Monoclinic TaNbP2 from first principles

The starting structure is that of NbP (I4_1md), with 1/2 of the Nb replaced by Ta in one ordered arrangement.

Method
Structure relaxed by PBEsol in the program GPAW. Relaxed separately: the machine-learned potential PET-OMat-S.

Computing times, on virtual CPUs of a shared server
Method | k-points | One run
PBEsol (GPAW) | 6×6×6 | 3.4 min on 2 CPUs
PET-OMat-S | n/a | under 1 s on 1 CPU
One run is the wall time to compute the 8-atom cell from scratch, at fixed geometry with those k-points, plus any analysis of its bands, orbitals and charges, which differs between methods.

The formation energy's elemental references include orthorhombic P.

Properties
Property | PBEsol | PET-OMat-S
Formation energy (eV/atom) | −1.074 | −0.953
Volume per atom (Å³) | 15.52 | 16.04
Bulk modulus (GPa) | 211 | 198
Highest TO phonon at Γ (cm⁻¹) | 416 | 395

It has no band gap in PBEsol.

Stability
At 0 K, PBEsol finds no imaginary vibration at the zone centre.

Structure
The crystal is monoclinic (Pc). Its primitive cell in JSON:
{"lattice_angstrom": [[4.69, 0.0, 0.0], [0.0, 4.6901, 0.0], [-2.345, 0.0, 5.6453]], "species": ["P", "P", "P", "P", "Nb", "Nb", "Ta", "Ta"], "fractional": [[0.082, 0.8753, 0.1651], [0.5832, 0.6253, 0.6651], [0.5832, 0.3747, 0.1651], [0.082, 0.1247, 0.6651], [0.4989, 0.8748, 0.9993], [0.4989, 0.1252, 0.4993], [0.0012, 0.6247, 0.501], [0.0012, 0.3753, 0.001]]}

Ta has 6 P at 2.52 Å; Nb has 6 P at 2.51 to 2.53 Å.